Relaxed structures: CuTaN2

In CuTaN2, every Cu atom was replaced by Li or Ag. Each began in the structure of CuTaN2, and the atoms and the lattice relaxed within its symmetry.

CuTaN2 (R-3m), unstable to distortion according to a learned potential, relaxed in PBE (VASP):
{"group": "R-3m", "cell": {"a": 3.155, "c": 17.56}, "sites": [["Cu", "3a", 0, 0, 0], ["N", "6c", 0, 0, 0.106], ["Ta", "3b", 0, 0, 0.5]]}

LiTaN2 (R-3m), unstable to distortion according to a learned potential, relaxed in PBE (VASP):
{"group": "R-3m", "cell": {"a": 3.153, "c": 17.611}, "sites": [["Li", "3a", 0, 0, 0], ["N", "6c", 0, 0, 0.1061], ["Ta", "3b", 0, 0, 0.5]]}

AgTaN2 (R-3m), unstable to distortion according to a learned potential, relaxed in r2SCAN (VASP):
{"group": "R-3m", "cell": {"a": 3.142, "c": 18.902}, "sites": [["Ag", "3a", 0, 0, 0], ["N", "6c", 0, 0, 0.111], ["Ta", "3b", 0, 0, 0.5]]}

AgTaN2 (R-3m), unstable to distortion according to a learned potential, relaxed in PBE (VASP):
{"group": "R-3m", "cell": {"a": 3.158, "c": 18.993}, "sites": [["Ag", "3a", 0, 0, 0], ["N", "6c", 0, 0, 0.1109], ["Ta", "3b", 0, 0, 0.5]]}
